Relaxed structures: MoRu3Al2

In MoRu3Al2, one Al atom in 8 was replaced by Ni, Zn or Ge. All runs used one cell of 24 atoms, in which the atoms and the lattice relaxed.

MoRu3Al2 (P4/mmm), relaxed in PBEsol:
{"group": "P4/mmm", "cell": {"a": 2.981, "c": 9.178}, "sites": [["Al", "2g", 0, 0, 0.3422], ["Mo", "1a", 0, 0, 0], ["Ru", "1d", 0.5, 0.5, 0.5], ["Ru", "2h", 0.5, 0.5, 0.1725]]}

MoRu3Al2 (P4/mmm), relaxed in r2SCAN+rVV10:
{"group": "P4/mmm", "cell": {"a": 2.993, "c": 9.147}, "sites": [["Al", "2g", 0, 0, 0.3433], ["Mo", "1a", 0, 0, 0], ["Ru", "1d", 0.5, 0.5, 0.5], ["Ru", "2h", 0.5, 0.5, 0.1719]]}

MoRu3Al2 (P4/mmm), relaxed in HSE06:
{"group": "P4/mmm", "cell": {"a": 3.003, "c": 9.05}, "sites": [["Al", "2g", 0, 0, 0.345], ["Mo", "1a", 0, 0, 0], ["Ru", "1d", 0.5, 0.5, 0.5], ["Ru", "2h", 0.5, 0.5, 0.1685]]}

Ni substituting for Al in MoRu3Al2 (P4/mmm), 1 in 8, relaxed in r2SCAN:
{"group": "I4mm", "cell": {"a": 5.98, "c": 18.316}, "sites": [["Al", "2a", 0, 0, 0.329], ["Al", "2a", 0, 0, 0.6726], ["Al", "2a", 0, 0, 0.8285], ["Al", "4b", 0, 0.5, 0.1709], ["Al", "4b", 0, 0.5, 0.3281], ["Mo", "2a", 0, 0, 0.0021], ["Mo", "2a", 0, 0, 0.4992], ["Mo", "4b", 0, 0.5, 0.0005], ["Ni", "2a", 0, 0, 0.1712], ["Ru", "8c", 0.2463, 0.2463, 0.2486], ["Ru", "8c", 0.249, 0.249, 0.9134], ["Ru", "8c", 0.2496, 0.2496, 0.5876]]}

Ni substituting for Al in MoRu3Al2 (P4/mmm), 1 in 8, relaxed in PBEsol:
{"group": "I4mm", "cell": {"a": 5.948, "c": 18.309}, "sites": [["Al", "2a", 0, 0, 0.3293], ["Al", "2a", 0, 0, 0.6723], ["Al", "2a", 0, 0, 0.8286], ["Al", "4b", 0, 0.5, 0.1706], ["Al", "4b", 0, 0.5, 0.3284], ["Mo", "2a", 0, 0, 0.0025], ["Mo", "2a", 0, 0, 0.499], ["Mo", "4b", 0, 0.5, 0.0005], ["Ni", "2a", 0, 0, 0.1706], ["Ru", "8c", 0.2462, 0.2462, 0.2486], ["Ru", "8c", 0.2488, 0.2488, 0.9132], ["Ru", "8c", 0.2493, 0.2493, 0.5879]]}

Ni substituting for Al in MoRu3Al2 (P4/mmm), 1 in 8, relaxed in r2SCAN+rVV10:
{"group": "I4mm", "cell": {"a": 5.964, "c": 18.282}, "sites": [["Al", "2a", 0, 0, 0.3291], ["Al", "2a", 0, 0, 0.6725], ["Al", "2a", 0, 0, 0.8285], ["Al", "4b", 0, 0.5, 0.1709], ["Al", "4b", 0, 0.5, 0.3281], ["Mo", "2a", 0, 0, 0.0022], ["Mo", "2a", 0, 0, 0.4992], ["Mo", "4b", 0, 0.5, 0.0004], ["Ni", "2a", 0, 0, 0.1711], ["Ru", "8c", 0.2463, 0.2463, 0.2486], ["Ru", "8c", 0.249, 0.249, 0.9133], ["Ru", "8c", 0.2496, 0.2496, 0.5878]]}

Ni substituting for Al in MoRu3Al2 (P4/mmm), 1 in 8, relaxed in HSE06:
{"group": "I4mm", "cell": {"a": 5.964, "c": 18.173}, "sites": [["Al", "2a", 0, 0, 0.3296], ["Al", "2a", 0, 0, 0.6729], ["Al", "2a", 0, 0, 0.8283], ["Al", "4b", 0, 0.5, 0.1709], ["Al", "4b", 0, 0.5, 0.3281], ["Mo", "2a", 0, 0, 0.002], ["Mo", "2a", 0, 0, 0.5], ["Mo", "4b", 0, 0.5, 0.0003], ["Ni", "2a", 0, 0, 0.1721], ["Ru", "8c", 0.2454, 0.2454, 0.2486], ["Ru", "8c", 0.2492, 0.2492, 0.9141], ["Ru", "8c", 0.2498, 0.2498, 0.0864]]}

Zn substituting for Al in MoRu3Al2 (P4/mmm), 1 in 8, relaxed in r2SCAN:
{"group": "I4mm", "cell": {"a": 6.016, "c": 18.264}, "sites": [["Al", "2a", 0, 0, 0.3281], ["Al", "2a", 0, 0, 0.6724], ["Al", "2a", 0, 0, 0.8282], ["Al", "4b", 0, 0.5, 0.1717], ["Al", "4b", 0, 0.5, 0.3285], ["Mo", "2a", 0, 0, 0.0012], ["Mo", "2a", 0, 0, 0.5004], ["Mo", "4b", 0, 0.5, 0.0002], ["Ru", "8c", 0.2481, 0.2481, 0.5853], ["Ru", "8c", 0.2496, 0.2496, 0.9143], ["Ru", "8c", 0.2497, 0.2497, 0.7502], ["Zn", "2a", 0, 0, 0.1695]]}

Zn substituting for Al in MoRu3Al2 (P4/mmm), 1 in 8, relaxed in PBEsol:
{"group": "I4mm", "cell": {"a": 5.975, "c": 18.296}, "sites": [["Al", "2a", 0, 0, 0.3287], ["Al", "2a", 0, 0, 0.6718], ["Al", "2a", 0, 0, 0.8287], ["Al", "4b", 0, 0.5, 0.1711], ["Al", "4b", 0, 0.5, 0.329], ["Mo", "2a", 0, 0, 0.0011], ["Mo", "2a", 0, 0, 0.5003], ["Mo", "4b", 0, 0.5, 0.0001], ["Ru", "8c", 0.2483, 0.2483, 0.5858], ["Ru", "8c", 0.2495, 0.2495, 0.9139], ["Ru", "8c", 0.2499, 0.2499, 0.7502], ["Zn", "2a", 0, 0, 0.1693]]}

Zn substituting for Al in MoRu3Al2 (P4/mmm), 1 in 8, relaxed in r2SCAN+rVV10:
{"group": "I4mm", "cell": {"a": 6.0, "c": 18.232}, "sites": [["Al", "2a", 0, 0, 0.3282], ["Al", "2a", 0, 0, 0.6723], ["Al", "2a", 0, 0, 0.8283], ["Al", "4b", 0, 0.5, 0.1716], ["Al", "4b", 0, 0.5, 0.3286], ["Mo", "2a", 0, 0, 0.0013], ["Mo", "2a", 0, 0, 0.5004], ["Mo", "4b", 0, 0.5, 0.0002], ["Ru", "8c", 0.2481, 0.2481, 0.5855], ["Ru", "8c", 0.2496, 0.2496, 0.9142], ["Ru", "8c", 0.2498, 0.2498, 0.7502], ["Zn", "2a", 0, 0, 0.1694]]}

Zn substituting for Al in MoRu3Al2 (P4/mmm), 1 in 8, relaxed in HSE06:
{"group": "I4mm", "cell": {"a": 6.028, "c": 18.032}, "sites": [["Al", "2a", 0, 0, 0.3267], ["Al", "2a", 0, 0, 0.6733], ["Al", "2a", 0, 0, 0.8271], ["Al", "4b", 0, 0.5, 0.1728], ["Al", "4b", 0, 0.5, 0.3278], ["Mo", "2a", 0, 0, 0.0011], ["Mo", "2a", 0, 0, 0.5002], ["Mo", "4b", 0, 0.5, 0.0005], ["Ru", "8c", 0.2476, 0.2476, 0.5831], ["Ru", "8c", 0.249, 0.249, 0.7506], ["Ru", "8c", 0.2498, 0.2498, 0.9162], ["Zn", "2a", 0, 0, 0.1695]]}

Ge substituting for Al in MoRu3Al2 (P4/mmm), 1 in 8, relaxed in r2SCAN:
{"group": "I4mm", "cell": {"a": 5.987, "c": 18.392}, "sites": [["Al", "2a", 0, 0, 0.3301], ["Al", "2a", 0, 0, 0.6719], ["Al", "2a", 0, 0, 0.8278], ["Al", "4b", 0, 0.5, 0.1718], ["Al", "4b", 0, 0.5, 0.328], ["Ge", "2a", 0, 0, 0.1723], ["Mo", "2a", 0, 0, 0.5004], ["Mo", "2a", 0, 0, 0.998], ["Mo", "4b", 0, 0.5, 0.4995], ["Ru", "8c", 0.2481, 0.2481, 0.087], ["Ru", "8c", 0.2482, 0.2482, 0.2495], ["Ru", "8c", 0.25, 0.25, 0.4137]]}

Ge substituting for Al in MoRu3Al2 (P4/mmm), 1 in 8, relaxed in PBEsol:
{"group": "I4mm", "cell": {"a": 5.954, "c": 18.399}, "sites": [["Al", "2a", 0, 0, 0.3306], ["Al", "2a", 0, 0, 0.6713], ["Al", "2a", 0, 0, 0.8283], ["Al", "4b", 0, 0.5, 0.1713], ["Al", "4b", 0, 0.5, 0.3286], ["Ge", "2a", 0, 0, 0.1718], ["Mo", "2a", 0, 0, 0.5004], ["Mo", "2a", 0, 0, 0.998], ["Mo", "4b", 0, 0.5, 0.4996], ["Ru", "8c", 0.2479, 0.2479, 0.0872], ["Ru", "8c", 0.2482, 0.2482, 0.2495], ["Ru", "8c", 0.2499, 0.2499, 0.4135]]}

Ge substituting for Al in MoRu3Al2 (P4/mmm), 1 in 8, relaxed in r2SCAN+rVV10:
{"group": "I4mm", "cell": {"a": 5.972, "c": 18.36}, "sites": [["Al", "2a", 0, 0, 0.3302], ["Al", "2a", 0, 0, 0.6718], ["Al", "2a", 0, 0, 0.8279], ["Al", "4b", 0, 0.5, 0.1717], ["Al", "4b", 0, 0.5, 0.3281], ["Ge", "2a", 0, 0, 0.1722], ["Mo", "2a", 0, 0, 0.5004], ["Mo", "2a", 0, 0, 0.9981], ["Mo", "4b", 0, 0.5, 0.4995], ["Ru", "8c", 0.2481, 0.2481, 0.0871], ["Ru", "8c", 0.2482, 0.2482, 0.2495], ["Ru", "8c", 0.25, 0.25, 0.4136]]}

Ge substituting for Al in MoRu3Al2 (P4/mmm), 1 in 8, relaxed in HSE06:
{"group": "I4mm", "cell": {"a": 5.969, "c": 18.254}, "sites": [["Al", "2a", 0, 0, 0.3298], ["Al", "2a", 0, 0, 0.672], ["Al", "2a", 0, 0, 0.8276], ["Al", "4b", 0, 0.5, 0.1719], ["Al", "4b", 0, 0.5, 0.3278], ["Ge", "2a", 0, 0, 0.1726], ["Mo", "2a", 0, 0, 0.5001], ["Mo", "2a", 0, 0, 0.998], ["Mo", "4b", 0, 0.5, 0.4991], ["Ru", "8c", 0.248, 0.248, 0.0863], ["Ru", "8c", 0.2484, 0.2484, 0.2495], ["Ru", "8c", 0.2499, 0.2499, 0.9147]]}
